InAgTe2 (P-421m)

InAgTe2 was built from YAgTe2 (P-421m) by replacing Y by In.

r2SCAN: meta-GGA DFT (VASP), gave the structure
PBE: plane-wave DFT (VASP), relaxed for itself
PBEsol+SOC: plane-wave DFT (GPAW), at the r2SCAN geometry
PET-OMat-S: machine-learned potential, relaxed for itself

Computing times, on virtual CPUs of a shared server
Method | k-points | One run
r2SCAN (VASP) | 6×6×9 | not given
r2SCAN (GPAW) | 6×6×9 | 3 min on 8 CPUs
PBE (VASP) | 6×6×9 | not given
LAK (VASP) | 6×6×9 | not given
PET-OMat-S | n/a | under 1 s on 1 CPU
One run is the wall time to compute the 8-atom cell from scratch, at fixed geometry with those k-points, plus any analysis of its bands, orbitals and charges, which differs between methods.

The density of states is a broadened average over interpolated bands, and can be 20% or more from the value at the Fermi level itself. The orbitals' densities at the program's own Fermi level add up to more than the r2SCAN density of states. Two such values in three are over 10% too low, and some by half.

Tetragonal, P-421m (No. 113), with a = 7.290 Å, c = 4.375 Å
In 2c (0, 1/2, 0.256)
Ag 2a (0, 0, 0)
Te 4e (0.304, 0.196, 0.252)

Formation energy (eV/atom): r2SCAN gives −0.221, PBE gives −0.137, PET-OMat-S gives −0.155
Volume per atom (Å³): r2SCAN gives 29.06, PBE gives 29.85, PET-OMat-S gives 29.89
Density of states at E_F (states/eV per atom): r2SCAN gives 0.16, PBE gives 0.27, PBEsol+SOC gives 0.25
Highest phonon at Γ (cm⁻¹): PET-OMat-S gives 133

It has no band gap in r2SCAN.

A sample of this composition has been made, with a cell that fits I-42d (Guehne et al., 2022).

At 0 K, local-orbital LDA in the program CP2K finds a vibration that is very soft or unstable.